Hf3TiPd2 (P4mm)

Hf3TiPd2 was derived from Hf3ZrPd2 (P4mm) by replacing Zr by Ti.

How was it computed?
r2SCAN: meta-GGA DFT (our DFT code), gave the structure
PBEsol: plane-wave DFT (our DFT code), relaxed for itself

Computing times, on virtual CPUs of a shared AMD EPYC server
Method | k-points | One run
r2SCAN (our DFT code) | 12×12×4 | 1.7 min on 1 CPU
PBEsol (our DFT code) | 12×12×4 | 70 s on 1 CPU
r2SCAN+rVV10 (our DFT code) | 12×12×4 | 60 s on 1 CPU
mBEEF (VASP) | 12×12×4 | not given
HSE06 (our DFT code) | 10×10×3 | 81 s on 6 CPUs
One run is the wall time to compute the 6-atom cell from scratch, at fixed geometry with those k-points, plus any analysis of its bands, orbitals and charges, which differs between methods.

The plasma energy is the unscreened one, from the bands' slopes on the Fermi surface, which was sampled on a fine grid of its own, and not on the k-mesh. It is not the plasmon's energy, which is shifted by transitions between bands. Among metals that have been measured, Drude fits to optical data mostly come within 10% of such values for simple and noble metals. They are up to about 40% lower for transition metals and their compounds, and lower still for strongly correlated ones. The mean over directions is a root mean square. Spin-orbit coupling can matter with Hf: in tests on metals with 5d elements, it lowered the plasma energy by 5% typically and 17% at most. The resistivity is only the part that phonons cause in a perfect, ordered crystal, by the Boltzmann equation with harmonic phonons and no thermal expansion. In tests, half of 74 compounds measured 1.1 to 2 times r2SCAN's value, or 1.2 to 2.1 times PBEsol's, in part from their defects. A quarter measured more, carbides often several times as much, and a few about a third less than was computed. Spin-orbit coupling is left out, and can matter with Hf: in tests with Ta, W, Re, Ir and Pt, leaving it out put the resistivity 4 to 36% low. The mean over directions is the inverse of the mean conductivity, and is near a polycrystal's value.

Where are the atoms?
The crystal is tetragonal (P4mm). Its primitive cell in JSON:
{"lattice_angstrom": [[3.2225, 0.0, 0.0], [0.0, 3.2225, 0.0], [0.0, 0.0, 10.6647]], "species": ["Ti", "Pd", "Pd", "Hf", "Hf", "Hf"], "fractional": [[0.5, 0.5, 0.813], [0.0, 0.0, 0.6683], [0.5, 0.5, 0.1469], [0.0, 0.0, 0.9852], [0.0, 0.0, 0.3127], [0.5, 0.5, 0.5033]]}

What does the calculation predict?
Property | r2SCAN | PBEsol
Formation energy (eV/atom) | −0.493 | −0.494
Volume per atom (Å³) | 18.46 | 18.02
Resistivity from phonons at 300 K (mean over directions), in μΩ cm | 21.5 | 19.4
Drude plasma energy (mean over directions), in eV | 4.33 | 4.30

It has no band gap in r2SCAN. It has none in HSE06 either.

What is known of its stability?
At 0 K, r2SCAN finds no imaginary vibration in a supercell of 192 atoms.